Magnetic moments of DyFe2CoGa2 (P6/mmm)

The starting structure is that of DyCo3Ga2 (P6/mmm), with the Co on one of its sites replaced by Fe.

VASP relaxed the atoms and the lattice in PBE, with PBE PAW potentials (Fe_pv, Co, Ga_d, Dy_3), a 520 eV cutoff, Gaussian smearing of 0.1 eV and 4×4×7 k-points along the computed cell's own vectors. The spins are collinear and spin–orbit coupling is left out, so no moment has an orbital part. An atom's moment is the part within a sphere round it, so the atoms' moments needn't add up to the cell's. In a test, such moments on V to Ni lay typically 0.2 to 0.4 μB from measured ordered moments.

Computing times, on virtual CPUs of a shared Intel Xeon server
Method | k-points | Work | Runs | Total CPU time
PBE (VASP) | 4×4×7 | 1 cell of 18 atoms, relaxed | 5 | 14 h
A total includes any relaxation, mostly from another method's geometry, and further runs for band edges, spin states, other properties or references, whose cells and meshes can differ.

The 4f electrons of Dy are frozen in the core, as in Dy³⁺, so no computed moment includes theirs. By Hund's rules the free ion has 10 μB, from spin and orbit together, and a crystal's field can lower that. The PBE formation energy is against the pure elements, each relaxed by the same method, and has no fitted corrections. In a test on known compounds, such values lay typically 0.05 eV per atom from measured enthalpies, and over 0.18 in one case of ten. It doesn't show whether the crystal is stable against other compounds.

The crystal is hexagonal (P6/mmm). Its 18-atom cell in extended XYZ format, in Å:
18
Lattice="8.8542 0 0 -4.4271 7.668 0 0 0 4.0745" pbc="T T T"
Fe 0 2.806 0
Fe 1.997 6.265 0
Fe -1.997 6.265 0
Fe 4.427 4.862 0
Fe 6.425 1.403 0
Fe 2.43 1.403 0
Co 4.427 0 0
Co -2.214 3.834 0
Co 2.214 3.834 0
Ga 6.069 0 2.037
Ga -3.034 5.256 2.037
Ga 1.393 2.412 2.037
Ga 2.785 0 2.037
Ga -1.393 2.412 2.037
Ga 3.034 5.256 2.037
Dy 0 0 0
Dy 0 5.112 2.037
Dy 4.427 2.556 2.037

Spin moments in μB, without the 4f electrons of Dy, in the same order of atoms:
PBE: 1.97 1.97 1.97 1.97 1.97 1.97 1.25 1.25 1.25 −0.06 −0.06 −0.06 −0.06 −0.06 −0.06 −0.30 −0.24 −0.24

Property | Method and value
Net spin moment of the 18-atom cell, without the 4f electrons of Dy | PBE gives 14.12 μB
Formation energy | PBE gives −0.268 eV/atom
Volume | PBE gives 15.37 Å³ per atom

In PBE the state given has parallel spins, and no gap or one of under 0.1 eV. Its spins started with sizes of 3 μB on Fe and 2.5 μB on Co. The crystal was first relaxed from a start with parallel spins, and two other patterns of signs were then tried at that geometry. Both ended with much the same moments as the first. An order that wasn't tried may lie lower. The relaxation kept the symmetry of the atoms and their starting spins. Any distortions of under 0.02 Å were then averaged out.